Relaxed structures: In2PAs

One point defect at a time was put into In2PAs: As vacancy; In-on-As antisite; P-on-In antisite. The perfect cell has 32 atoms. Its lattice was held, and the atoms relaxed.

A neutral As vacancy in In2PAs (P-4m2), 32-atom cell, spin-polarized, relaxed in PBE (Quantum ESPRESSO):
{"group": "I-42m", "cell": {"a": 12.159, "c": 12.148}, "sites": [["As", "2b", 0, 0, 0.5], ["As", "4c", 0, 0.5, 0], ["As", "8i", 0.2346, 0.2346, 0.9959], ["In", "8i", 0.1004, 0.1004, 0.8663], ["In", "8i", 0.1319, 0.1319, 0.3769], ["In", "16j", 0.1245, 0.3708, 0.1289], ["P", "16j", 0.0016, 0.2491, 0.2543]]}

A neutral In-on-As antisite in In2PAs (P-4m2), 32-atom cell, relaxed in PBE (Quantum ESPRESSO):
{"group": "I-42m", "cell": {"a": 12.159, "c": 12.148}, "sites": [["As", "2b", 0, 0, 0.5], ["As", "4c", 0, 0.5, 0], ["As", "8i", 0.2481, 0.2481, 0.9995], ["In", "2a", 0, 0, 0], ["In", "8i", 0.1255, 0.1255, 0.3726], ["In", "8i", 0.1275, 0.1275, 0.8599], ["In", "16j", 0.123, 0.3735, 0.1277], ["P", "16j", 0.0007, 0.2525, 0.2544]]}

A neutral P-on-In antisite in In2PAs (P-4m2), 32-atom cell, relaxed in PBE (Quantum ESPRESSO):
{"group": "Fmm2", "cell": {"a": 17.195, "b": 17.195, "c": 12.148}, "sites": [["As", "8d", 0.1172, 0, 0.3819], ["As", "8d", 0.1266, 0, 0.8745], ["As", "16e", 0.1248, 0.2491, 0.8743], ["In", "4a", 0, 0, 0.0029], ["In", "8b", 0.25, 0.25, 0.0044], ["In", "8c", 0, 0.2499, 0.5037], ["In", "8d", 0.2479, 0, 0.5055], ["In", "16e", 0.1234, 0.1248, 0.2475], ["In", "16e", 0.1243, 0.1242, 0.7434], ["P", "4a", 0, 0, 0.5066], ["P", "8c", 0, 0.1215, 0.6183], ["P", "8c", 0, 0.1247, 0.1244], ["P", "16e", 0.2492, 0.1247, 0.1262]]}
